Relaxed structures: In2SeS

In In2SeS, one In atom in 16 (site 3 of 4) was replaced by Al, Zn or Cd. All runs used one cell of 32 atoms, in which the atoms and the lattice relaxed.

Al substituting for In (site 3 of 4) in In2SeS (P3m1), 1 in 16, relaxed in PBE+D3(BJ) (VASP):
{"group": "P3m1", "cell": {"a": 7.876, "c": 16.328}, "sites": [["Al", "1a", 0, 0, 0.9116], ["In", "1a", 0, 0, 0.0773], ["In", "1b", "1/3", "2/3", 0.4066], ["In", "1b", "1/3", "2/3", 0.5774], ["In", "3d", 0.3335, 0.1668, 0.4069], ["In", "3d", 0.3342, 0.1671, 0.5778], ["In", "3d", 0.5001, 0.0001, 0.096], ["In", "3d", 0.5033, 0.0066, 0.9254], ["S", "1a", 0, 0, 0.337], ["S", "1c", "2/3", "1/3", 0.1658], ["S", "3d", 0.0003, 0.5001, 0.3364], ["S", "3d", 0.162, 0.324, 0.16], ["Se", "1a", 0, 0, 0.6593], ["Se", "1c", "2/3", "1/3", 0.8386], ["Se", "3d", 0.0007, 0.5004, 0.6601], ["Se", "3d", 0.1608, 0.3216, 0.8462]]}

Zn substituting for In (site 3 of 4) in In2SeS (P3m1), 1 in 16, spin-polarized, relaxed in PBE+D3(BJ) (VASP):
{"group": "P3m1", "cell": {"a": 7.925, "c": 15.991}, "sites": [["In", "1a", 0, 0, 0.0773], ["In", "1b", "1/3", "2/3", 0.4061], ["In", "1b", "1/3", "2/3", 0.5807], ["In", "3d", 0.0017, 0.5009, 0.0951], ["In", "3d", 0.0017, 0.5009, 0.9208], ["In", "3d", 0.3333, 0.1667, 0.4059], ["In", "3d", 0.334, 0.167, 0.5807], ["S", "1a", 0, 0, 0.3357], ["S", "1c", "2/3", "1/3", 0.1646], ["S", "3d", 0.0005, 0.5002, 0.3355], ["S", "3d", 0.1631, 0.3261, 0.1616], ["Se", "1a", 0, 0, 0.6626], ["Se", "1c", "2/3", "1/3", 0.8399], ["Se", "3d", 0.0005, 0.5002, 0.6633], ["Se", "3d", 0.1614, 0.3227, 0.8441], ["Zn", "1a", 0, 0, 0.9123]]}

Cd substituting for In (site 3 of 4) in In2SeS (P3m1), 1 in 16, spin-polarized, relaxed in PBE+D3(BJ) (VASP):
{"group": "P3m1", "cell": {"a": 7.957, "c": 16.03}, "sites": [["Cd", "1a", 0, 0, 0.9197], ["In", "1a", 0, 0, 0.0904], ["In", "1b", "1/3", "2/3", 0.406], ["In", "1b", "1/3", "2/3", 0.5805], ["In", "3d", 0.0032, 0.5016, 0.0937], ["In", "3d", 0.0061, 0.5031, 0.9191], ["In", "3d", 0.3337, 0.1669, 0.4059], ["In", "3d", 0.3337, 0.1669, 0.5803], ["S", "1a", 0, 0, 0.3367], ["S", "1c", "2/3", "1/3", 0.1616], ["S", "3d", 0.0002, 0.5001, 0.3362], ["S", "3d", 0.1668, 0.3336, 0.1647], ["Se", "1a", 0, 0, 0.6617], ["Se", "1c", "2/3", "1/3", 0.8422], ["Se", "3d", 0.0001, 0.5, 0.662], ["Se", "3d", 0.1672, 0.3344, 0.8384]]}
